Relaxed structures: In3P2Sb

In In3P2Sb, every In atom was replaced by B or Ga. Each began in the structure of In3P2Sb, and the atoms and the lattice relaxed within its symmetry.

In3P2Sb (Imm2), relaxed in PBEsol (VASP):
{"group": "Imm2", "cell": {"a": 4.301, "b": 12.915, "c": 6.084}, "sites": [["In", "2a", 0, 0, 0.9664], ["In", "4d", 0, 0.3213, 0.0161], ["P", "4d", 0, 0.1691, 0.7489], ["Sb", "2b", 0, 0.5, 0.7535]]}

B3P2Sb (Imm2), relaxed in PBEsol (VASP):
{"group": "Imm2", "cell": {"a": 3.349, "b": 10.062, "c": 4.766}, "sites": [["B", "2a", 0, 0, 0.9486], ["B", "4d", 0, 0.3164, 0.0239], ["P", "4d", 0, 0.1698, 0.7526], ["Sb", "2b", 0, 0.5, 0.7483]]}

Ga3P2Sb (Imm2), relaxed in PBEsol (VASP):
{"group": "Imm2", "cell": {"a": 4.0, "b": 11.99, "c": 5.653}, "sites": [["Ga", "2a", 0, 0, 0.0371], ["Ga", "4d", 0, 0.3201, 0.9821], ["P", "4d", 0, 0.1694, 0.2503], ["Sb", "2b", 0, 0.5, 0.2482]]}

Ga3P2Sb (Imm2), held on the lattice of In3P2Sb, relaxed in PBEsol (VASP):
{"group": "Imm2", "cell": {"a": 4.301, "b": 12.915, "c": 6.084}, "sites": [["Ga", "2a", 0, 0, 0.0331], ["Ga", "4d", 0, 0.3207, 0.9847], ["P", "4d", 0, 0.1689, 0.2478], ["Sb", "2b", 0, 0.5, 0.2521]]}
